Relaxed structures: K2MgC2O6

In K2MgC2O6, one Mg atom in 4 was replaced by Ga or Ag. All runs used one cell of 44 atoms, in which the atoms and the lattice relaxed.

K2MgC2O6 (R-3m), relaxed in SOGGA (VASP):
{"group": "R-3m", "cell": {"a": 5.155, "c": 17.137}, "sites": [["C", "6c", 0, 0, 0.4042], ["K", "6c", 0, 0, 0.2113], ["Mg", "3a", 0, 0, 0], ["O", "18h", 0.043, 0.5215, 0.2612]]}

Ga substituting for Mg in K2MgC2O6 (R-3m), 1 in 4, spin-polarized, relaxed in r2SCAN (our DFT code):
{"group": "R-3m", "cell": {"a": 10.342, "c": 17.319}, "sites": [["C", "6c", 0, 0, 0.4043], ["C", "18h", 0.0022, 0.5011, 0.4058], ["Ga", "3a", 0, 0, 0], ["K", "6c", 0, 0, 0.2118], ["K", "18h", 0.0017, 0.5008, 0.2097], ["Mg", "9e", 0, 0.5, 0], ["O", "18h", 0.072, 0.1439, 0.4056], ["O", "18h", 0.0956, 0.1913, 0.9198], ["O", "36i", 0.0221, 0.2605, 0.7371]]}

Ga substituting for Mg in K2MgC2O6 (R-3m), 1 in 4, spin-polarized, relaxed in PBEsol (our DFT code):
{"group": "R-3m", "cell": {"a": 10.329, "c": 17.376}, "sites": [["C", "6c", 0, 0, 0.4044], ["C", "18h", 0.0016, 0.5008, 0.406], ["Ga", "3a", 0, 0, 0], ["K", "6c", 0, 0, 0.2126], ["K", "18h", 0.0016, 0.5008, 0.2104], ["Mg", "9e", 0, 0.5, 0], ["O", "18h", 0.0723, 0.1445, 0.4057], ["O", "18h", 0.0951, 0.1901, 0.9194], ["O", "36i", 0.0217, 0.2607, 0.7373]]}

Ga substituting for Mg in K2MgC2O6 (R-3m), 1 in 4, spin-polarized, relaxed in SOGGA (VASP):
{"group": "R-3m", "cell": {"a": 10.333, "c": 17.301}, "sites": [["C", "6c", 0, 0, 0.4042], ["C", "18h", 0.0015, 0.5008, 0.4059], ["Ga", "3a", 0, 0, 0], ["K", "6c", 0, 0, 0.2127], ["K", "18h", 0.0017, 0.5008, 0.2104], ["Mg", "9e", 0, 0.5, 0], ["O", "18h", 0.0725, 0.1449, 0.4055], ["O", "18h", 0.0948, 0.1895, 0.9196], ["O", "36i", 0.0214, 0.2607, 0.7372]]}

Ga substituting for Mg in K2MgC2O6 (R-3m), 1 in 4, spin-polarized, relaxed in r2SCAN+D4 (our DFT code):
{"group": "R-3m", "cell": {"a": 10.321, "c": 17.205}, "sites": [["C", "6c", 0, 0, 0.4044], ["C", "18h", 0.0022, 0.5011, 0.4061], ["Ga", "3a", 0, 0, 0], ["K", "6c", 0, 0, 0.2119], ["K", "18h", 0.0017, 0.5008, 0.2094], ["Mg", "9e", 0, 0.5, 0], ["O", "18h", 0.0721, 0.1442, 0.4057], ["O", "18h", 0.0955, 0.1911, 0.9196], ["O", "36i", 0.0218, 0.2604, 0.7374]]}

Ga substituting for Mg in K2MgC2O6 (R-3m), 1 in 4, spin-polarized, relaxed in HISS (our DFT code):
{"group": "R-3m", "cell": {"a": 10.307, "c": 17.557}, "sites": [["C", "6c", 0, 0, 0.4036], ["C", "18h", 0.0028, 0.5014, 0.4051], ["Ga", "3a", 0, 0, 0], ["K", "6c", 0, 0, 0.2113], ["K", "18h", 0.0018, 0.5009, 0.2098], ["Mg", "9e", 0, 0.5, 0], ["O", "18h", 0.0715, 0.1429, 0.4048], ["O", "18h", 0.0966, 0.1931, 0.9207], ["O", "36i", 0.0228, 0.2603, 0.7365]]}

Ga substituting for Mg in K2MgC2O6 (R-3m), 1 in 4, spin-polarized, relaxed in HSE06 (our DFT code):
{"group": "R-3m", "cell": {"a": 10.349, "c": 17.776}, "sites": [["C", "6c", 0, 0, 0.4031], ["C", "18h", 0.0028, 0.5014, 0.4046], ["Ga", "3a", 0, 0, 0], ["K", "6c", 0, 0, 0.2116], ["K", "18h", 0.0019, 0.501, 0.2104], ["Mg", "9e", 0, 0.5, 0], ["O", "18h", 0.0716, 0.1432, 0.4044], ["O", "18h", 0.0965, 0.1929, 0.9208], ["O", "36i", 0.0225, 0.2602, 0.736]]}

Ag substituting for Mg in K2MgC2O6 (R-3m), 1 in 4, spin-polarized, relaxed in SOGGA (VASP):
{"group": "R-3m", "cell": {"a": 10.39, "c": 17.364}, "sites": [["Ag", "3a", 0, 0, 0], ["C", "6c", 0, 0, 0.4048], ["C", "18h", 0.0059, 0.5029, 0.4073], ["K", "6c", 0, 0, 0.2107], ["K", "18h", 0.0008, 0.5004, 0.2115], ["Mg", "9e", 0, 0.5, 0], ["O", "18h", 0.0721, 0.1441, 0.4062], ["O", "18h", 0.0988, 0.1975, 0.9132], ["O", "36i", 0.02, 0.2566, 0.7363]]}
